Relaxed structures: Li2O

Films of Li2O with (111) faces were cut to different thicknesses. Each has the bulk's composition, and bare surfaces. The in-plane lattice was held at the bulk's, and all atoms relaxed.

Li2O (Fm-3m), relaxed in RPBE (SIESTA):
{"group": "Fm-3m", "cell": {"a": 4.75}, "sites": [["Li", "8c", 0.25, 0.25, 0.25], ["O", "4a", 0, 0, 0]]}

The (111) surface of Li2O (Fm-3m), 5.3 Å film, relaxed in r2SCAN (VASP):
6
Lattice="3.2268 0 0 -1.6134 2.7945 0 0 0 16.9521" pbc="T T F"
Li 0 0 6.518
O 0 1.863 7.145
Li 1.613 0.932 7.818
Li 0 1.863 9.135
O 1.613 0.932 9.807
Li 0 0 10.434

The (111) surface of Li2O (Fm-3m), 5.3 Å film, relaxed in RPBE (SIESTA):
6
Lattice="3.3585 0 0 -1.6792 2.9085 0 0 0 16.9521" pbc="T T F"
Li 0 0 6.447
O 0 1.939 7.092
Li 1.679 0.97 7.797
Li 0 1.939 9.155
O 1.679 0.97 9.86
Li 0 0 10.505

The (111) surface of Li2O (Fm-3m), 7.9 Å film, relaxed in r2SCAN (VASP):
9
Lattice="3.2268 0 0 -1.6134 2.7945 0 0 0 19.5868" pbc="T T F"
Li 0 0 6.535
O 0 1.863 7.156
Li 1.613 0.932 7.825
Li 0 1.863 9.136
O 1.613 0.932 9.793
Li 0 0 10.451
Li 1.613 0.932 11.762
O 0 0 12.431
Li 0 1.863 13.052

The (111) surface of Li2O (Fm-3m), 7.9 Å film, relaxed in RPBE (SIESTA):
9
Lattice="3.3585 0 0 -1.6792 2.9085 0 0 0 19.5868" pbc="T T F"
Li 0 0 6.386
O 0 1.939 7.037
Li 1.679 0.97 7.737
Li 0 1.939 9.111
O 1.679 0.97 9.793
Li 0 0 10.476
Li 1.679 0.97 11.85
O 0 0 12.55
Li 0 1.939 13.201

The (111) surface of Li2O (Fm-3m), 10.5 Å film, relaxed in r2SCAN (VASP):
12
Lattice="3.2268 0 0 -1.6134 2.7945 0 0 0 22.2215" pbc="T T F"
Li 0 0 6.508
O 0 1.863 7.135
Li 1.613 0.932 7.807
Li 0 1.863 9.123
O 1.613 0.932 9.788
Li 0 0 10.453
Li 1.613 0.932 11.769
O 0 0 12.434
Li 0 1.863 13.098
Li 0 0 14.415
O 0 1.863 15.087
Li 1.613 0.932 15.713

The (111) surface of Li2O (Fm-3m), 10.5 Å film, relaxed in RPBE (SIESTA):
12
Lattice="3.3585 0 0 -1.6792 2.9085 0 0 0 22.2215" pbc="T T F"
Li 0 0 6.34
O 0 1.939 6.987
Li 1.679 0.97 7.686
Li 0 1.939 9.052
O 1.679 0.97 9.739
Li 0 0 10.421
Li 1.679 0.97 11.8
O 0 0 12.482
Li 0 1.939 13.17
Li 0 0 14.535
O 0 1.939 15.235
Li 1.679 0.97 15.882

The (111) surface of Li2O (Fm-3m), 13.2 Å film, relaxed in r2SCAN (VASP):
15
Lattice="3.2268 0 0 -1.6134 2.7945 0 0 0 24.8562" pbc="T T F"
Li 0 0 6.56
O 0 1.863 7.184
Li 1.613 0.932 7.853
Li 0 1.863 9.17
O 1.613 0.932 9.81
Li 0 0 10.448
Li 1.613 0.932 11.766
O 0 0 12.428
Li 0 1.863 13.09
Li 0 0 14.408
O 0 1.863 15.046
Li 1.613 0.932 15.686
Li 0 1.863 17.003
O 1.613 0.932 17.672
Li 0 0 18.297

The (111) surface of Li2O (Fm-3m), 13.2 Å film, relaxed in RPBE (SIESTA):
15
Lattice="3.3585 0 0 -1.6792 2.9085 0 0 0 24.8562" pbc="T T F"
Li 0 0 6.285
O 0 1.939 6.933
Li 1.679 0.97 7.633
Li 0 1.939 9
O 1.679 0.97 9.687
Li 0 0 10.371
Li 1.679 0.97 11.743
O 0 0 12.428
Li 0 1.939 13.113
Li 0 0 14.485
O 0 1.939 15.169
Li 1.679 0.97 15.856
Li 0 1.939 17.223
O 1.679 0.97 17.923
Li 0 0 18.571
